Relaxed structures: In4AlN5

Films of In4AlN5 with (100) faces were cut to different thicknesses. Each has the bulk's composition, and bare surfaces. Indices refer to the conventional cell of the ordered crystal (I-4m2). The in-plane lattice was held at the bulk's, and all atoms relaxed.

In4AlN5 (I-4m2), relaxed in HSE06:
{"group": "I-4m2", "cell": {"a": 3.43, "c": 24.329}, "sites": [["Al", "2a", 0, 0, 0], ["In", "4e", 0, 0, 0.1971], ["In", "4e", 0, 0, 0.4088], ["N", "2c", 0, 0.5, 0.25], ["N", "4f", 0, 0.5, 0.0379], ["N", "4f", 0, 0.5, 0.6442]]}

The (100) surface of In4AlN5 (I-4m2), 3.4 Å film, relaxed in HSE06:
20
Lattice="3.4297 0 0 0 24.329 0 0 0 14.7165" pbc="T T F"
N 0 11.172 3.52
Al 1.715 11.924 3.472
N 1.715 13.703 3.56
In 0 14.65 4.081
In 0 9.271 4.322
N 1.715 8.309 4.834
N 0 16.366 5.183
In 1.715 17.058 6.021
In 1.715 6.91 6.317
N 0 6.199 7.132
N 1.715 18.363 7.584
In 0 19.074 8.4
In 0 4.894 8.695
N 1.715 4.201 9.533
N 0 20.474 9.883
In 1.715 21.435 10.395
In 1.715 2.486 10.635
N 0 1.539 11.157
N 1.715 23.337 11.197
Al 0 24.089 11.244

The (100) surface of In4AlN5 (I-4m2), 3.4 Å film, relaxed in PBEsol:
20
Lattice="3.4328 0 0 0 24.3453 0 0 0 14.7165" pbc="T T F"
Al 1.716 11.931 3.51
N 0 11.184 3.554
N 1.716 13.721 3.563
In 0 14.672 4.09
In 0 9.267 4.327
N 1.716 8.269 4.783
N 0 16.428 5.133
In 1.716 17.081 6.011
In 1.716 6.901 6.3
N 0 6.187 7.119
N 1.716 18.36 7.598
In 0 19.073 8.416
In 0 4.908 8.705
N 1.716 4.255 9.584
N 0 20.441 9.933
In 1.716 21.44 10.39
In 1.716 2.499 10.626
N 0 1.548 11.154
N 1.716 23.357 11.162
Al 0 24.104 11.207

The (100) surface of In4AlN5 (I-4m2), 3.4 Å film, relaxed in r2SCAN:
20
Lattice="3.4348 0 0 0 24.4471 0 0 0 14.7165" pbc="T T F"
N 0 11.237 3.54
Al 1.717 11.983 3.492
N 1.717 13.765 3.556
In 0 14.726 4.076
In 0 9.315 4.316
N 1.717 8.326 4.801
N 0 16.472 5.144
In 1.717 17.147 6.011
In 1.717 6.935 6.301
N 0 6.218 7.125
N 1.717 18.441 7.591
In 0 19.158 8.415
In 0 4.924 8.705
N 1.717 4.248 9.573
N 0 20.549 9.916
In 1.717 21.539 10.401
In 1.717 2.503 10.641
N 0 1.542 11.16
N 1.717 23.461 11.176
Al 0 24.206 11.225

The (100) surface of In4AlN5 (I-4m2), 5.1 Å film, relaxed in HSE06:
30
Lattice="3.4297 0 0 0 24.329 0 0 0 16.4329" pbc="T T F"
N 0 6.13 6.426
N 0 15.755 6.429
N 0 20.847 6.415
N 0 11.389 6.516
N 0 0.986 6.589
In 1.715 7.22 6.622
In 1.715 16.847 6.624
In 1.715 21.942 6.598
In 1.715 2.071 6.661
Al 1.715 12.043 6.755
N 1.715 3.602 8.216
In 0 4.866 8.216
N 1.715 8.71 8.216
In 0 9.981 8.216
N 1.715 13.236 8.216
In 0 14.492 8.216
N 1.715 18.33 8.216
In 0 19.602 8.216
N 1.715 23.419 8.216
Al 0 24.315 8.216
Al 1.715 12.043 9.678
N 0 0.986 9.844
In 1.715 2.071 9.772
In 1.715 7.22 9.811
In 1.715 16.847 9.809
In 1.715 21.942 9.835
N 0 11.389 9.916
N 0 6.13 10.007
N 0 15.755 10.004
N 0 20.847 10.018

The (100) surface of In4AlN5 (I-4m2), 5.1 Å film, relaxed in PBEsol:
30
Lattice="3.4328 0 0 0 24.3453 0 0 0 16.4329" pbc="T T F"
N 0 6.122 6.397
N 0 15.752 6.397
N 0 20.841 6.385
N 0 11.399 6.503
N 0 0.973 6.573
In 1.716 7.226 6.625
In 1.716 16.858 6.626
In 1.716 21.95 6.599
In 1.716 2.073 6.664
Al 1.716 12.059 6.751
N 1.716 3.617 8.216
In 0 4.888 8.216
N 1.716 8.725 8.216
In 0 10 8.216
N 1.716 13.261 8.216
In 0 14.521 8.216
N 1.716 18.349 8.216
In 0 19.627 8.216
N 1.716 23.436 8.216
Al 0 24.333 8.216
Al 1.716 12.059 9.682
In 1.716 2.073 9.769
In 1.716 7.226 9.808
In 1.716 16.858 9.807
In 1.716 21.95 9.834
N 0 0.973 9.86
N 0 11.399 9.93
N 0 6.122 10.036
N 0 15.752 10.035
N 0 20.841 10.048

The (100) surface of In4AlN5 (I-4m2), 5.1 Å film, relaxed in r2SCAN:
30
Lattice="3.4348 0 0 0 24.4471 0 0 0 16.4329" pbc="T T F"
N 0 6.15 6.412
N 0 15.822 6.414
N 0 20.937 6.401
N 0 11.456 6.514
N 0 0.98 6.588
In 1.717 7.259 6.614
In 1.717 16.932 6.615
In 1.717 22.05 6.589
In 1.717 2.083 6.653
Al 1.717 12.11 6.751
N 1.717 3.621 8.216
In 0 4.896 8.216
N 1.717 8.753 8.216
In 0 10.034 8.216
N 1.717 13.302 8.216
In 0 14.569 8.216
N 1.717 18.419 8.216
In 0 19.701 8.216
N 1.717 23.534 8.216
Al 0 24.43 8.216
Al 1.717 12.11 9.682
N 0 0.98 9.845
In 1.717 2.083 9.78
In 1.717 7.259 9.819
In 1.717 16.932 9.818
In 1.717 22.05 9.844
N 0 11.456 9.919
N 0 6.15 10.021
N 0 15.822 10.019
N 0 20.937 10.032

The (100) surface of In4AlN5 (I-4m2), 6.9 Å film, relaxed in HSE06:
40
Lattice="3.4297 0 0 0 24.329 0 0 0 18.1494" pbc="T T F"
N 0 11.529 6.129
N 0 5.87 6.175
In 1.715 6.971 6.345
Al 1.715 12.152 6.442
N 0 16.055 6.438
In 1.715 17.105 6.819
N 0 20.966 6.829
N 0 0.674 6.974
In 1.715 1.781 6.959
In 1.715 22.068 7.081
In 0 9.905 7.566
N 1.715 8.636 7.67
N 1.715 13.286 7.929
In 0 14.555 7.947
In 0 4.735 7.991
N 1.715 3.478 8.226
N 1.715 18.392 8.516
In 0 19.673 8.519
Al 0 24.259 8.701
N 1.715 23.364 8.786
N 0 11.2 9.364
Al 1.715 12.095 9.448
N 0 6.228 9.634
In 1.715 7.509 9.63
N 0 15.642 9.923
N 0 1.121 10.22
In 1.715 2.391 10.202
In 1.715 16.9 10.158
N 0 20.8 10.479
In 1.715 22.07 10.583
In 0 9.903 11.068
N 1.715 12.839 11.176
In 0 13.945 11.19
In 0 4.941 11.331
N 1.715 8.802 11.32
N 1.715 3.891 11.712
Al 0 24.316 11.708
In 0 19.135 11.804
N 1.715 18.034 11.974
N 1.715 23.693 12.021

The (100) surface of In4AlN5 (I-4m2), 6.9 Å film, relaxed in PBEsol:
40
Lattice="3.4328 0 0 0 24.3453 0 0 0 18.1494" pbc="T T F"
N 0 5.838 6.142
N 0 11.537 6.088
In 1.716 6.955 6.343
Al 1.716 12.165 6.41
N 0 16.073 6.407
In 1.716 17.129 6.835
N 0 20.98 6.82
N 0 0.64 6.985
In 1.716 1.765 6.977
In 1.716 22.098 7.106
In 0 9.912 7.528
N 1.716 8.641 7.646
N 1.716 13.306 7.9
In 0 14.58 7.935
In 0 4.739 7.987
N 1.716 3.479 8.234
N 1.716 18.419 8.534
In 0 19.708 8.535
Al 0 24.275 8.737
N 1.716 23.385 8.826
N 0 11.213 9.323
Al 1.716 12.102 9.412
N 0 6.247 9.616
In 1.716 7.535 9.614
N 0 15.652 9.916
N 0 1.134 10.249
In 1.716 2.407 10.215
In 1.716 16.912 10.163
N 0 20.814 10.504
In 1.716 22.085 10.622
In 0 9.925 11.044
N 1.716 12.812 11.164
In 0 13.938 11.173
In 0 4.957 11.315
N 1.716 8.807 11.33
N 1.716 3.901 11.743
Al 0 24.337 11.739
In 0 19.128 11.807
N 1.716 18.011 12.008
N 1.716 23.71 12.062

The (100) surface of In4AlN5 (I-4m2), 6.9 Å film, relaxed in r2SCAN:
40
Lattice="3.4348 0 0 0 24.4471 0 0 0 18.1494" pbc="T T F"
N 0 11.597 6.109
N 0 5.878 6.153
In 1.717 6.998 6.33
Al 1.717 12.22 6.419
N 0 16.132 6.421
In 1.717 17.198 6.819
N 0 21.067 6.825
N 0 0.658 6.986
In 1.717 1.784 6.955
In 1.717 22.188 7.087
In 0 9.955 7.538
N 1.717 8.677 7.653
N 1.717 13.347 7.914
In 0 14.629 7.94
In 0 4.756 7.984
N 1.717 3.491 8.228
N 1.717 18.486 8.527
In 0 19.778 8.527
Al 0 24.375 8.721
N 1.717 23.482 8.808
N 0 11.258 9.341
Al 1.717 12.151 9.428
N 0 6.262 9.623
In 1.717 7.555 9.622
N 0 15.714 9.921
N 0 1.123 10.235
In 1.717 2.405 10.21
In 1.717 16.98 10.165
N 0 20.9 10.497
In 1.717 22.179 10.611
In 0 9.965 11.062
N 1.717 12.882 11.163
In 0 14.007 11.194
In 0 4.974 11.331
N 1.717 8.844 11.325
N 1.717 3.908 11.728
Al 0 24.443 11.73
In 0 19.222 11.819
N 1.717 18.102 11.996
N 1.717 23.821 12.041
